BaGa2Al4 (Cmmm)

The starting structure is a calculated one from the Alexandria database (agm003461896).

Method
Structure relaxed by r2SCAN in our DFT code. Relaxed separately: PBEsol (our DFT code), the machine-learned potential PET-OMAD-S and LDA (GPAW).

Computing times, on virtual CPUs of a shared AMD EPYC server
Method | k-points | One run
r2SCAN (our DFT code) | 9×9×9 | 76 s on 1 CPU
r2SCAN (VASP) | 9×9×9 | not given
PBEsol (our DFT code) | 9×9×9 | 76 s on 1 CPU
LDA (GPAW) | 9×9×9 | not given
r2SCAN+SOC (our DFT code) | 9×9×9 | 2.4 min on 2 CPUs
HSE06 (our DFT code) | 7×7×7 | 94 s on 4 CPUs
PET-OMAD-S | n/a | under 1 s on 1 CPU
One run is the wall time to compute the 7-atom cell from scratch, at fixed geometry with those k-points, plus any analysis of its bands, orbitals and charges, which differs between methods.

The density of states is a broadened average over interpolated bands, and can be 20% or more from the value at the Fermi level itself.

Structure
The crystal is orthorhombic (Cmmm). Its primitive cell in POSCAR format:
BaGa2Al4
1.0
2.2339 -7.4675 0
2.2339 7.4675 0
0 0 4.42
Al Ga Ba
4 2 1
Direct
0.6951 0.3049 0
0.3049 0.6951 0
0.8082 0.1918 0.5
0.1918 0.8082 0.5
0.598 0.402 0.5
0.402 0.598 0.5
0 0 0

Properties
Property | r2SCAN | PBEsol | PET-OMAD-S | LDA
Formation energy (eV/atom) | −0.260 | −0.248 | −0.212 | −0.247
Volume per atom (Å³) | 21.07 | 20.56 | 20.58 | 20.19
Bulk modulus (GPa) | n/a | 55 | 52 | n/a
Density of states at E_F (states/eV per atom) | 0.28 | 0.33 | n/a | 0.32

It has no band gap in r2SCAN, and the states at the Fermi level are mainly Al p and Ga p. It has none in HSE06 either.

Stability
At 0 K, PBEsol finds an imaginary vibration in a supercell of 189 atoms, which may only come from too few k-points, though the hybrid HSE06 in our DFT code finds no imaginary vibration at the zone centre.